Sn2GeSiSe8 (Cmm2)

This crystal was modelled from Sn2GeSiO8 (Cmm2; itself made from SnO2 by substitution) by replacing O by Se.

Method
PBEsol: plane-wave DFT (GPAW), gave the structure
MACE-MPA-0: machine-learned potential, relaxed for itself
SCAN: meta-GGA DFT (VASP), at the PBEsol geometry

Computing times, on virtual CPUs of a shared server
Method | k-points | One run
PBEsol (GPAW) | 6×6×5 | 2.8 min on 8 CPUs
SCAN (VASP) | 6×6×5 | not given
HSEsol (VASP) | 3×3×3 | not given
MACE-MPA-0 | n/a | under 1 s on 1 CPU
One run is the wall time to compute the 12-atom cell from scratch, at fixed geometry with those k-points, plus any analysis of its bands, orbitals and charges, which differs between methods.

A machine-learned potential finds that this structure, once disturbed, distorts and gains at least 179 meV per atom. The density of states is a broadened average over interpolated bands, and can be 20% or more from the value at the Fermi level itself.

Structure
data_Sn2GeSiSe8
_symmetry_space_group_name_H-M 'Cmm2'
_symmetry_Int_Tables_number 35
_cell_length_a 8.743
_cell_length_b 8.8
_cell_length_c 7.702
_cell_angle_alpha 90
_cell_angle_beta 90
_cell_angle_gamma 90
loop_
_atom_site_label
_atom_site_fract_x
_atom_site_fract_y
_atom_site_fract_z
Se1 0 0.1868 0.7292
Se2 0.309 0 0.0102
Se3 0 0.194 0.2714
Se4 0.2917 0 0.4895
Si1 0 0 0.4965
Ge1 0 0.5 0.2573
Sn1 0 0.5 0.7415
Sn2 0 0 0.0042

Stability
At 0 K, MACE-MPA-0 finds it unstable, with imaginary vibration at the zone centre (down to 75i cm⁻¹).

Properties
Formation energy (eV/atom): PBEsol gives −0.081, MACE-MPA-0 gives −0.071
Volume per atom (Å³): PBEsol gives 24.69, MACE-MPA-0 gives 25.75
Density of states within 0.4 eV of E_F (states/eV per atom): PBEsol gives 0.43, SCAN gives 0.35

It has no band gap in PBEsol, and the states at the Fermi level are mainly Se p. Local-orbital PBE in the program SIESTA disagrees on the density of states within 0.4 eV of E_F, giving 0.56 states/eV per atom.